Computed properties of PdInO2 (P63/mmc)

PdInO2 was derived from PdGaO2 (P63/mmc) by replacing Ga by In.

The geometry is from r2SCAN (our DFT code, 500 eV cutoff) under symmetry constraints. Values from PBEsol (our DFT code), the machine-learned potential SevenNet-l3i5 and AM05 (VASP) follow a separate relaxation.

Computing times, on virtual CPUs of a shared AMD EPYC server
Method | k-points | One run
r2SCAN (our DFT code) | 12×12×3 | 27 s on 1 CPU
PBEsol (our DFT code) | 12×12×3 | 24 s on 1 CPU
AM05 (VASP) | 12×12×3 | not given
MS2 (GPAW) | 12×12×3 | not given
HSE06 (our DFT code) | 10×10×3 | 34 s on 4 CPUs
SevenNet-l3i5 | n/a | under 1 s on 1 CPU
PBEsol+DMFT (w2dynamics) | 16×16×4 | not given
One run is the wall time to compute the 8-atom cell from scratch, at fixed geometry with those k-points, plus any analysis of its bands, orbitals and charges, which differs between methods. DMFT's k-points and times are for primitive cells, which can have fewer atoms, and one run covers its bands and all the iterations of its loop.

The density of states is a broadened average over interpolated bands, and can be 20% or more from the value at the Fermi level itself.

data_PdInO2
_symmetry_space_group_name_H-M 'P63/mmc'
_symmetry_Int_Tables_number 194
_cell_length_a 3.222
_cell_length_b 3.222
_cell_length_c 12.452
_cell_angle_alpha 90
_cell_angle_beta 90
_cell_angle_gamma 120
loop_
_atom_site_label
_atom_site_fract_x
_atom_site_fract_y
_atom_site_fract_z
O1 0.3333 0.6667 0.0879
In1 0 0 0
Pd1 0.3333 0.6667 0.25

Property | r2SCAN | PBEsol | SevenNet-l3i5 | AM05
Formation energy (eV/atom) | −1.152 | −0.973 | −1.007 | n/a
Volume per atom (Å³) | 14.00 | 13.86 | 14.69 | 13.94
Bulk modulus (GPa) | n/a | 143 | 127 | n/a
Density of states at E_F (states/eV per atom) | 0.13 | 0.19 | n/a | 0.20
Shear modulus (GPa) | n/a | 44 | 39 | n/a
Debye temperature from elasticity (K) | n/a | 338 | 320 | n/a
Highest phonon at Γ (cm⁻¹) | n/a | 666 | 677 | n/a

It has no band gap in r2SCAN, and the states at the Fermi level are mainly Pd d. It has none in HSE06 either. Dynamical mean-field theory (PBEsol+DMFT in w2dynamics; U = 5.2 eV and J = 0.7 eV on Pd d; a static U of 8 eV on O p) describes the paramagnet at 600 K. Such results depend on U and J, and some true Mott insulators stay metals. The paramagnet is a Fermi liquid. It has a mass enhancement of 1.5 and no large unscreened d moment.

At 0 K, PBEsol finds an imaginary vibration in a supercell of 400 atoms, which may only come from too few k-points, though PBEsol in the program VASP finds no imaginary vibration at the zone centre.